Crystal record: AlB2As2P (P3m1)

AlB2As2P was built from AlB2N2P (P3m1; itself made from BN by substitution) by replacing N by As.

How was it computed?
The geometry is from PBEsol (VASP, 520 eV cutoff) under symmetry constraints. Values from the machine-learned potential MACE-MPA-0 follow a separate relaxation.

Computing times, on virtual CPUs of a shared server
Method | k-points | One run
PBEsol (VASP) | 10×10×2 | 2.3 min on 1 CPU
revTPSS (VASP) | 10×10×2 | 11 min on 1 CPU
MACE-MPA-0 | n/a | under 1 s on 1 CPU
One run is the wall time to compute the 12-atom cell from scratch, at fixed geometry with those k-points, plus any analysis of its bands, orbitals and charges, which differs between methods.

The density of states is a broadened average over interpolated bands, and can be 20% or more from the value at the Fermi level itself. The formation energy's elemental references include orthorhombic P.

Where are the atoms?
{"space_group": "P3m1 (No. 156)", "abc_angstrom": [3.467, 3.467, 17.933], "angles": [90, 90, 120], "sites": [["B", "1b", 0.3333, 0.6667, 0.3396], ["B", "1a", 0, 0, 0.1958], ["B", "1b", 0.3333, 0.6667, 0.6394], ["B", "1a", 0, 0, 0.4842], ["As", "1a", 0, 0, 0.0794], ["As", "1b", 0.3333, 0.6667, 0.5227], ["As", "1b", 0.3333, 0.6667, 0.8804], ["As", "1a", 0, 0, 0.6773], ["Al", "1b", 0.3333, 0.6667, 0.0139], ["Al", "1a", 0, 0, 0.8148], ["P", "1b", 0.3333, 0.6667, 0.2287], ["P", "1a", 0, 0, 0.374]]}

What does the calculation predict?
Method | Formation energy (eV/atom) | Volume per atom (Å³) | Bulk modulus (GPa) | Density of states within 0.4 eV of E_F (states/eV per atom)
PBEsol | −0.024 | 15.55 | n/a | 0.12
MACE-MPA-0 | −0.047 | 15.76 | 95 | n/a

It has no band gap in PBEsol.

What is known of its stability?
At 0 K, MACE-MPA-0 finds no imaginary vibration in a supercell of 48 atoms.